Crystal record: Y2Sc2InN5 (C2)

Y2Sc2InN5 was modelled from Y2Sc2InN5 (Imm2; itself made from ScN by substitution) by rearranging the Y and In atoms into a pattern of space group C2.

How was it computed?
r2SCAN: meta-GGA DFT (VASP), gave the structure
HSE06: hybrid DFT (VASP), at the r2SCAN geometry
PBEsol: plane-wave DFT (VASP), relaxed for itself

Computing times, on virtual CPUs of a shared Intel Xeon server
Method | k-points | One run
r2SCAN (VASP) | 4×4×4 | 3 min on 8 CPUs
PBEsol (VASP) | 4×4×4 | 3.3 min on 4 CPUs
HSE06 (VASP) | 3×3×3 | 38 min on 16 CPUs
One run is the wall time to compute the 20-atom cell from scratch, at fixed geometry with those k-points, plus any analysis of its bands, orbitals and charges, which differs between methods.

Optical values are for the mean permittivity over polarisations, from direct transitions, broadened by 0.1 eV or more, and lack excitons, local fields and phonons. They have a k-mesh of their own (6×6×6), which can leave them a few per cent off. For HSE06 they come from the transitions of r2SCAN, all moved by the difference between the direct gaps, which can jump by a few tenths of an eV where that gap changes its k-point or its bands. The onset of absorption is not the band gap. In tests on known crystals, it was typically 23% too low in PBEsol and 8% too low in r2SCAN, but 9% too high with the hybrid HSE06. In tests on transparent crystals, the index at 589 nm was typically 11% too high in PBEsol and 6% too high in r2SCAN, and 3 or 4% off with the hybrid HSE06.

Where are the atoms?
The crystal is monoclinic, C2 (No. 5), with a = 5.726 Å, b = 16.729 Å, c = 5.760 Å, β = 109.4°. Its sites are N 4c (0.250, 0.4922, 0.250), 4c (0.249, 0.9046, 0.249), 4c (0.249, 0.3042, 0.252), 4c (0.250, 0.6988, 0.248), 4c (0.252, 0.0918, 0.252); Sc 2a (0, 0.9962, 0), 2b (0, 0.4944, 1/2), 2b (0, 0.9012, 1/2), 2a (0, 0.3994, 0); Y 2b (0, 0.6999, 1/2), 2a (0, 0.5949, 0), 2b (0, 0.0961, 1/2), 2a (0, 0.8022, 0); In 2a (0, 0.1979, 0), 2b (0, 0.3028, 1/2).

What is known of its stability?
At 0 K, the machine-learned potential MACE-MPA-0 finds no imaginary vibration in a supercell of 80 atoms.

What does the calculation predict?
Property | r2SCAN | HSE06 | PBEsol
Band gap (eV) | 1.25 | 1.88 | 0.78
Formation energy (eV/atom) | −1.642 | n/a | −1.517
Volume per atom (Å³) | 13.01 | n/a | 12.73
Onset of strong absorption (10 per μm), in eV | 2.32 | 2.81 | 1.85
Reflectance at 589 nm (%) | 29.9 | 25.1 | 33.8

In r2SCAN the gap is indirect; the valence edge is mainly N p; the conduction edge is mainly Sc d and Y d.